Trigonal TaNb3Mo2C3 from first principles

This crystal was derived from TiNb3Mo2C3 (P3m1; itself made from Nb2C by substitution) by replacing Ti by Ta.

We optimised the atoms and lattice with plane-wave r2SCAN in VASP, keeping the symmetry. For comparison we relaxed it with PBE (VASP) and the machine-learned potential PET-OMat-S.

Computing times, on virtual CPUs of a shared server
Method | k-points | One run
r2SCAN (VASP) | 11×11×2 | not given
r2SCAN (GPAW) | 11×11×2 | 1.7 min on 8 CPUs
PBE (VASP) | 11×11×2 | not given
revTPSS (VASP) | 11×11×2 | not given
PET-OMat-S | n/a | under 1 s on 1 CPU
One run is the wall time to compute the 9-atom cell from scratch, at fixed geometry with those k-points, plus any analysis of its bands, orbitals and charges, which differs between methods.

The density of states is a broadened average over interpolated bands, and can be 20% or more from the value at the Fermi level itself. The formation energy's elemental references include diamond-cubic C.

The crystal is trigonal (P3m1). Its primitive cell in fractional coordinates:
a, b, c = 3.109, 3.109, 14.516 Å; α, β, γ = 90°, 90°, 120°
C 0.3333 0.6667 0.9985
C 0.3333 0.6667 0.6692
C 0.3333 0.6667 0.3281
Ta 0 0 0.4129
Nb 0 0 0.7553
Nb 0.6667 0.3333 0.5833
Nb 0 0 0.0842
Mo 0.6667 0.3333 0.9201
Mo 0.6667 0.3333 0.2484

At 0 K, PET-OMat-S finds no imaginary vibration in a supercell of 36 atoms.

Method | Formation energy (eV/atom) | Volume per atom (Å³) | Bulk modulus (GPa) | Density of states at E_F (states/eV per atom)
r2SCAN | −0.488 | 13.50 | n/a | 0.38
PBE | −0.447 | 13.59 | n/a | 0.40
PET-OMat-S | −0.408 | 13.65 | 231 | n/a

It has no band gap in r2SCAN, and the states at the Fermi level are mainly Nb d and Mo d.